Relaxed structures: MoS2

The amount of As in MoS2 was varied, by putting it in place of one S atom (site 1 of 2) in cells of 48, 27 and 12 atoms. In each cell the atoms and the lattice relaxed.

As substituting for S (site 1 of 2) in MoS2 (R3m), 3.12% As, relaxed in r2SCAN+D3(BJ) (our DFT code):
{"group": "R3m", "cell": {"a": 12.728, "c": 18.251}, "sites": [["As", "3a", 0, 0, 0.7611], ["Mo", "3a", 0, 0, 0.9992], ["Mo", "9b", 0.001, 0.5005, 0.0002], ["Mo", "9b", 0.084, 0.1681, 0.667], ["Mo", "9b", 0.1663, 0.0831, 0.3331], ["Mo", "18c", 0.0004, 0.2504, 0.9994], ["S", "3a", 0, 0, 0.5839], ["S", "9b", 0.0829, 0.1659, 0.4181], ["S", "9b", 0.0833, 0.1665, 0.2483], ["S", "9b", 0.1668, 0.0834, 0.0839], ["S", "9b", 0.1668, 0.3336, 0.0842], ["S", "9b", 0.1668, 0.0834, 0.9149], ["S", "9b", 0.167, 0.334, 0.9148], ["S", "18c", 0.0827, 0.4157, 0.4179], ["S", "18c", 0.0837, 0.416, 0.2486]]}

As substituting for S (site 1 of 2) in MoS2 (R3m), 3.12% As, relaxed in rVV10 (our DFT code):
{"group": "R3m", "cell": {"a": 12.916, "c": 18.396}, "sites": [["As", "3a", 0, 0, 0.7621], ["Mo", "3a", 0, 0, 0.9995], ["Mo", "9b", 0.0011, 0.5005, 0.0001], ["Mo", "9b", 0.0841, 0.1682, 0.6668], ["Mo", "9b", 0.1663, 0.0831, 0.3331], ["Mo", "18c", 0.0004, 0.2505, 0.9994], ["S", "3a", 0, 0, 0.5833], ["S", "9b", 0.083, 0.1659, 0.4187], ["S", "9b", 0.0832, 0.1665, 0.2477], ["S", "9b", 0.1668, 0.0834, 0.9145], ["S", "9b", 0.1668, 0.3337, 0.0848], ["S", "9b", 0.1669, 0.0835, 0.0846], ["S", "9b", 0.167, 0.334, 0.9143], ["S", "18c", 0.0829, 0.4158, 0.4184], ["S", "18c", 0.0836, 0.4159, 0.2479]]}

As substituting for S (site 1 of 2) in MoS2 (R3m), 3.12% As, relaxed in HSE06+D3(BJ) (our DFT code):
{"group": "R3m", "cell": {"a": 12.502, "c": 17.511}, "sites": [["As", "3a", 0, 0, 0.7648], ["Mo", "3a", 0, 0, 0.9997], ["Mo", "9b", 0.0008, 0.5004, 0], ["Mo", "9b", 0.0841, 0.1681, 0.6665], ["Mo", "9b", 0.1664, 0.0832, 0.3332], ["Mo", "18c", 0.0004, 0.2503, 0.9996], ["S", "3a", 0, 0, 0.5801], ["S", "9b", 0.0831, 0.1662, 0.4214], ["S", "9b", 0.0832, 0.1665, 0.2451], ["S", "9b", 0.1664, 0.0832, 0.9116], ["S", "9b", 0.1667, 0.3334, 0.0876], ["S", "9b", 0.1669, 0.3338, 0.9116], ["S", "9b", 0.1669, 0.0835, 0.0875], ["S", "18c", 0.0831, 0.4162, 0.4211], ["S", "18c", 0.0834, 0.4158, 0.2451]]}

As substituting for S (site 1 of 2) in MoS2 (R3m), 3.12% As, relaxed in LDA (CP2K):
{"group": "R3m", "cell": {"a": 12.58, "c": 17.638}, "sites": [["As", "3a", 0, 0, 0.7645], ["Mo", "3a", 0, 0, 0.9997], ["Mo", "9b", 0.0009, 0.5005, 0.0001], ["Mo", "9b", 0.084, 0.168, 0.6668], ["Mo", "9b", 0.1663, 0.0832, 0.333], ["Mo", "18c", 0.0004, 0.2504, 0.9995], ["S", "3a", 0, 0, 0.5808], ["S", "9b", 0.083, 0.166, 0.4211], ["S", "9b", 0.0833, 0.1666, 0.2452], ["S", "9b", 0.1664, 0.0832, 0.912], ["S", "9b", 0.1668, 0.3337, 0.0873], ["S", "9b", 0.1669, 0.3338, 0.9118], ["S", "9b", 0.1671, 0.0835, 0.0872], ["S", "18c", 0.0832, 0.4162, 0.4208], ["S", "18c", 0.0836, 0.4161, 0.2454]]}

As substituting for S (site 1 of 2) in MoS2 (R3m), 5.56% As, relaxed in r2SCAN+D3(BJ) (our DFT code):
27
Lattice="-4.7855 -0.9239 -6.0332 4.7855 -0.9239 -6.0332 4.7855 -8.2878 -0.0042" pbc="T T T"
S 3.193 -9.213 -10.535
S 1.598 -6.449 -10.537
S 0 -3.692 -10.545
S 1.588 -8.283 -7.584
S 4.786 -8.29 -7.552
S 0 -5.529 -7.581
S 3.18 -5.531 -7.585
S -1.588 -2.774 -7.584
S 1.588 -2.774 -7.584
Mo -1.589 -6.446 -6.039
Mo 1.589 -6.446 -6.039
Mo 4.786 -6.434 -6.042
Mo 0 -3.693 -6.039
Mo 3.187 -3.689 -6.05
Mo -1.608 -0.931 -6.039
Mo 1.608 -0.931 -6.039
S 1.593 -8.289 -4.502
S 0 -5.528 -4.498
S 3.188 -5.526 -4.504
S -1.596 -2.77 -4.503
S 1.596 -2.77 -4.503
As 4.785 -8.291 -4.324
S 3.197 -7.359 -1.551
S 1.605 -4.607 -1.552
S 0 -1.838 -1.55
Mo 4.786 -8.283 -0.015
Mo 1.599 -2.765 -0.016

As substituting for S (site 1 of 2) in MoS2 (R3m), 5.56% As, relaxed in rVV10 (our DFT code):
27
Lattice="-4.8559 -0.9373 -6.0966 4.8559 -0.9373 -6.0966 4.8559 -8.4098 -0.0039" pbc="T T T"
S 3.239 -9.348 -10.639
S 1.621 -6.544 -10.643
S 0 -3.746 -10.65
S 1.612 -8.403 -7.669
S 0 -5.61 -7.668
S 3.226 -5.612 -7.672
S -1.611 -2.815 -7.671
S 1.611 -2.815 -7.671
S 4.856 -8.412 -7.637
Mo -1.612 -6.54 -6.102
Mo 1.612 -6.54 -6.102
Mo 4.856 -6.528 -6.107
Mo 0 -3.748 -6.103
Mo 3.233 -3.743 -6.114
Mo -1.632 -0.945 -6.104
Mo 1.632 -0.945 -6.104
S 1.617 -8.411 -4.543
S 0 -5.609 -4.538
S 3.235 -5.607 -4.546
S -1.619 -2.81 -4.545
S 1.619 -2.81 -4.545
As 4.856 -8.412 -4.351
S 3.244 -7.466 -1.572
S 1.63 -4.675 -1.576
S 0 -1.865 -1.572
Mo 4.856 -8.405 -0.014
Mo 1.623 -2.806 -0.017

As substituting for S (site 1 of 2) in MoS2 (R3m), 5.56% As, relaxed in HSE06+D3(BJ) (our DFT code):
27
Lattice="-4.6981 -0.9084 -5.7743 4.6981 -0.9084 -5.7743 4.6981 -8.1397 -0.0053" pbc="T T T"
S 3.135 -9.05 -10.021
S 1.57 -6.336 -10.024
S 0 -3.63 -10.03
S 1.554 -8.139 -7.325
S 4.698 -8.143 -7.287
S 0 -5.429 -7.322
S 3.123 -5.43 -7.323
S -1.56 -2.723 -7.322
S 1.56 -2.723 -7.322
Mo -1.561 -6.333 -5.784
Mo 1.561 -6.333 -5.784
Mo 4.698 -6.317 -5.782
Mo 0 -3.628 -5.783
Mo 3.128 -3.624 -5.79
Mo -1.582 -0.917 -5.779
Mo 1.582 -0.917 -5.779
S 1.563 -8.141 -4.247
S 0 -5.432 -4.247
S 3.128 -5.428 -4.25
S -1.567 -2.722 -4.248
S 1.567 -2.722 -4.248
As 4.698 -8.146 -4.072
S 3.144 -7.23 -1.551
S 1.575 -4.522 -1.549
S 0 -1.798 -1.546
Mo 4.698 -8.136 -0.01
Mo 1.57 -2.715 -0.015

As substituting for S (site 1 of 2) in MoS2 (R3m), 5.56% As, relaxed in LDA (CP2K):
27
Lattice="-4.7284 -0.9122 -5.8361 4.7284 -0.9122 -5.8361 4.7284 -8.1884 -0.0031" pbc="T T T"
S 3.15 -9.1 -10.137
S 1.577 -6.374 -10.142
S 0 -3.647 -10.145
S 1.566 -8.186 -7.388
S 4.728 -8.19 -7.357
S 0 -5.462 -7.39
S 3.144 -5.463 -7.39
S -1.571 -2.739 -7.389
S 1.571 -2.739 -7.389
Mo -1.57 -6.368 -5.842
Mo 1.57 -6.368 -5.842
Mo 4.728 -6.356 -5.846
Mo 0 -3.648 -5.843
Mo 3.149 -3.644 -5.85
Mo -1.589 -0.919 -5.844
Mo 1.589 -0.919 -5.844
S 1.578 -8.187 -4.301
S 0 -5.461 -4.3
S 3.151 -5.462 -4.305
S -1.574 -2.733 -4.305
S 1.574 -2.733 -4.305
As 4.728 -8.19 -4.121
S 3.163 -7.274 -1.552
S 1.585 -4.551 -1.554
S 0 -1.812 -1.55
Mo 4.728 -8.184 -0.007
Mo 1.58 -2.731 -0.013

As substituting for S (site 1 of 2) in MoS2 (R3m), 12.5% As, relaxed in r2SCAN+D3(BJ) (our DFT code):
{"group": "R3m", "cell": {"a": 6.415, "c": 17.767}, "sites": [["As", "3a", 0, 0, 0.7609], ["Mo", "3a", 0, 0, 0.9999], ["Mo", "9b", 0.0032, 0.5016, 0.9989], ["S", "3a", 0, 0, 0.5816], ["S", "9b", 0.0044, 0.5022, 0.5794], ["S", "9b", 0.1672, 0.3345, 0.0853]]}

As substituting for S (site 1 of 2) in MoS2 (R3m), 12.5% As, relaxed in rVV10 (our DFT code):
{"group": "R3m", "cell": {"a": 6.513, "c": 18.037}, "sites": [["As", "3a", 0, 0, 0.7615], ["Mo", "3a", 0, 0, 0.9999], ["Mo", "9b", 0.0033, 0.5017, 0.9988], ["S", "3a", 0, 0, 0.5817], ["S", "9b", 0.0042, 0.5021, 0.5794], ["S", "9b", 0.1672, 0.3345, 0.0852]]}

As substituting for S (site 1 of 2) in MoS2 (R3m), 12.5% As, relaxed in LDA (CP2K):
{"group": "R3m", "cell": {"a": 6.335, "c": 17.248}, "sites": [["As", "3a", 0, 0, 0.7643], ["Mo", "3a", 0, 0, 0], ["Mo", "9b", 0.0032, 0.5016, 0.9988], ["S", "3a", 0, 0, 0.5789], ["S", "9b", 0.0043, 0.5022, 0.5766], ["S", "9b", 0.1673, 0.3347, 0.0879]]}
